Computed properties of ZrSi4C2Ge3 (R3m)

ZrSi4C2Ge3 was built from SnSi4C2Ge3 (R3m; itself made from SiGe by substitution) by replacing Sn by Zr.

The geometry is from rev-vdW-DF2 (VASP, 520 eV cutoff) under symmetry constraints.

Computing times, on virtual CPUs of a shared server
Method | k-points | One run
rev-vdW-DF2 (VASP) | 11×11×11 | 2.9 min on 12 CPUs
r2SCAN (VASP) | 11×11×11 | 10 min on 8 CPUs
One run is the wall time to compute the 10-atom cell from scratch, at fixed geometry with those k-points, plus any analysis of its bands, orbitals and charges, which differs between methods.

An atom moved by 0.9 Å as the cell relaxed, so its bonds may not be those that it was built with. A machine-learned potential finds that this structure, once disturbed, distorts and gains at least 102 meV per atom. The density of states is a broadened average over interpolated bands, and can be 20% or more from the value at the Fermi level itself. The formation energy's elemental references include diamond-cubic C.

The crystal is trigonal (R3m). Its primitive cell in fractional coordinates:
a, b, c = 3.256, 3.256, 17.947 Å; α, β, γ = 90°, 95.2°, 120°
C 0.5181 0.259 0.7771
C 0.1 0.05 0.15
Si 0.0279 0.014 0.0419
Si 0.1798 0.5899 0.7697
Si 0.5952 0.7976 0.3928
Si 0.7869 0.3935 0.1804
Ge 0.3011 0.6505 0.9516
Ge 0.6833 0.8416 0.5249
Ge 0.8774 0.4387 0.3161
Zr 0.4303 0.2152 0.6455

In rev-vdW-DF2 it is unstable against its elements.

Formation energy (eV/atom): rev-vdW-DF2 gives 0.214
Volume per atom (Å³): rev-vdW-DF2 gives 16.38
Density of states at E_F (states/eV per atom): rev-vdW-DF2 gives 0.41

It has no band gap in rev-vdW-DF2, and the states at the Fermi level are mainly Zr d and Ge p.